Cubic Sn2MgIn from first principles

This crystal was built from Pd2AuIn (Fm-3m) by replacing Pd by Sn, then replacing Au by Mg.

VASP relaxed the cell in PBE, with PBE PAW potentials (Mg, In_d, Sn_d), a 450 eV cutoff, Gaussian smearing of 0.1 eV. A copy was also relaxed with the machine-learned potential PET-OMAD-S.

Computing times, on virtual CPUs of a shared server
Method | k-points | One run
PBE (VASP) | 8×8×8 | 39 s on 1 CPU
PET-OMAD-S | n/a | under 1 s on 1 CPU
One run is the wall time to compute the 4-atom cell from scratch, at fixed geometry with those k-points, plus any analysis of its bands, orbitals and charges, which differs between methods.

A machine-learned potential finds that this structure, once disturbed, distorts and gains at least 19 meV per atom. The density of states is a broadened average over interpolated bands, and can be 20% or more from the value at the Fermi level itself. The Fermi velocity is from interpolated bands, which at times puts it 10 to 20% too low.

Cubic, Fm-3m (No. 225), with a = 7.485 Å
Sn 8c (1/4, 1/4, 1/4)
In 4a (0, 0, 0)
Mg 4b (0, 0, 1/2)

Property | Method and value
Formation energy (eV/atom) | PBE gives 0.013, PET-OMAD-S gives −0.020
Volume per atom (Å³) | PBE gives 26.21, PET-OMAD-S gives 24.80
Density of states at E_F (states/eV per atom) | PBE gives 0.52
Highest phonon at Γ (cm⁻¹) | PBE gives 135, PET-OMAD-S gives 145
Mean Fermi velocity (10⁵ m/s) | PBE gives 8.6

It has no band gap in PBE. With 11×11×11 k-points in place of 8×8×8, PBE gives a density of states at E_F of 0.62 states/eV per atom.

At 0 K, PBE finds no imaginary vibration at the zone centre, though PET-OMAD-S finds it unstable against strain.